NaCrSn2O6 (C2/c)

The starting structure is that of LiFeGe2O6 (C2/c), with Fe replaced by Cr, Ge replaced by Sn, and Li replaced by Na.

VASP relaxed the atoms and the lattice in PBE+U, with PBE PAW potentials (O, Na_pv, Cr_pv, Sn_d), a 520 eV cutoff, Gaussian smearing of 0.05 eV, U = 3.7 eV on Cr d and 3×3×4 k-points along the computed cell's own vectors. r2SCAN was run once at that geometry, with no U, from the same starting spins. Its potential for Cr has the 3p shell in the core. The spins are collinear and spin–orbit coupling is left out, so no moment has an orbital part. An atom's moment is the part within a sphere round it, so the atoms' moments needn't add up to the cell's. In a test, such moments on V to Ni lay typically 0.2 to 0.4 μB from measured ordered moments. In a test, a search of spin orders like the one below ended with antiparallel spins for three in four known antiferromagnets, and with parallel ones for seven in eight ferromagnets.

Computing times, on virtual CPUs of a shared Intel Xeon server
Method | k-points | Work | Runs | Total CPU time
PBE+U (VASP) | 3×3×4 | 1 cell of 20 atoms, relaxed | 3 | 40 min
r2SCAN (VASP) | 3×3×4 | 1 cell of 20 atoms, fixed geometry | 1 | 39 min
A total includes any relaxation, mostly from another method's geometry, and further runs for band edges, spin states, other properties or references, whose cells and meshes can differ.

The atoms moved far, or the cell changed much in shape, as it relaxed. So its bonds may not be those of the starting structure. The PBE+U formation energy is against the pure elements, each relaxed by the same method but with no U on Cr. It includes the fitted corrections of Wang et al. (2021) that the Materials Project uses: −0.687 eV for each O and −1.999 eV for each Cr. In a test on known compounds, such values lay typically 0.05 eV per atom from measured enthalpies, and over 0.18 in one case of ten. It doesn't show whether the crystal is stable against other compounds.

The crystal is monoclinic, C2/c (No. 15), with a = 10.586 Å, b = 9.390 Å, c = 5.253 Å, β = 90.3°. These and the sites are of the conventional cell, and the computed one has 20 atoms.

Element | Site | Position | Spin moment in PBE+U (μB) | Spin moment in r2SCAN (μB)
O | 8f | 0.3949, 0.4425, 0.0720 | −0.04 | −0.02
O | 8f | 0.1457, 0.4562, 0.0381 | 0.00 | 0.01
O | 8f | 0.1305, 0.2249, 0.4290 | −0.01 | 0.00
Na | 4e | 0, 0.6302, 1/4 | 0.00 | 0.00
Cr | 4e | 0, 0.0913, 1/4 | 2.97 | 2.91
Sn | 8f | 0.2496, 0.3991, 0.3427 | 0.01 | 0.02

Property | Method and value
Net spin moment of the 20-atom cell | PBE+U gives 6.00 μB, r2SCAN gives 6.00 μB
Formation energy | PBE+U gives −2.060 eV/atom
Volume | PBE+U gives 13.05 Å³ per atom

In PBE+U the state given has parallel spins, and a gap at the computed k-points. Its spins started with sizes of 4 μB on Cr. The crystal was first relaxed from a start with parallel spins, and one other pattern of signs was then tried at that geometry. The first state is the one given. The other had antiparallel spins that cancel, and lay 12 meV per atom of Cr above it. An order that wasn't tried may lie lower. The relaxation kept the symmetry of the atoms and their starting spins. Any distortions of under 0.02 Å were then averaged out.